Relaxed structures: GeSb2Te4

In GeSb2Te4, one Ge atom in 4 was replaced by Ga or Sn. All runs used one cell of 28 atoms, in which the atoms and the lattice relaxed.

Ga substituting for Ge in GeSb2Te4 (R-3m), 1 in 4, relaxed in LDA (CP2K):
{"group": "R-3m", "cell": {"a": 8.498, "c": 38.498}, "sites": [["Ga", "3a", 0, 0, 0], ["Ge", "9e", 0, 0.5, 0], ["Sb", "6c", 0, 0, 0.142], ["Sb", "18h", 0.0003, 0.5001, 0.1419], ["Te", "6c", 0, 0, 0.292], ["Te", "6c", 0, 0, 0.4294], ["Te", "18h", 0.0002, 0.5001, 0.5701], ["Te", "18h", 0.0033, 0.5017, 0.7076]]}

Sn substituting for Ge in GeSb2Te4 (R-3m), 1 in 4, relaxed in r2SCAN (VASP):
{"group": "R-3m", "cell": {"a": 8.652, "c": 39.198}, "sites": [["Ge", "9e", 0, 0.5, 0], ["Sb", "6c", 0, 0, 0.1411], ["Sb", "18h", 0.0021, 0.501, 0.8575], ["Sn", "3a", 0, 0, 0], ["Te", "6c", 0, 0, 0.2918], ["Te", "6c", 0, 0, 0.433], ["Te", "18h", 0.0015, 0.5008, 0.4309], ["Te", "18h", 0.0083, 0.5042, 0.2908]]}

Sn substituting for Ge in GeSb2Te4 (R-3m), 1 in 4, relaxed in PBEsol (VASP):
{"group": "R-3m", "cell": {"a": 8.559, "c": 38.731}, "sites": [["Ge", "9e", 0, 0.5, 0], ["Sb", "6c", 0, 0, 0.1406], ["Sb", "18h", 0.0029, 0.5014, 0.8576], ["Sn", "3a", 0, 0, 0], ["Te", "6c", 0, 0, 0.2918], ["Te", "6c", 0, 0, 0.4323], ["Te", "18h", 0.0019, 0.5009, 0.4299], ["Te", "18h", 0.0099, 0.505, 0.2905]]}

Sn substituting for Ge in GeSb2Te4 (R-3m), 1 in 4, relaxed in LDA (CP2K):
{"group": "R-3m", "cell": {"a": 8.552, "c": 38.61}, "sites": [["Ge", "9e", 0, 0.5, 0], ["Sb", "6c", 0, 0, 0.141], ["Sb", "18h", 0.0024, 0.5012, 0.8575], ["Sn", "3a", 0, 0, 0], ["Te", "6c", 0, 0, 0.2919], ["Te", "6c", 0, 0, 0.4323], ["Te", "18h", 0.0014, 0.5007, 0.4302], ["Te", "18h", 0.0085, 0.5042, 0.2908]]}
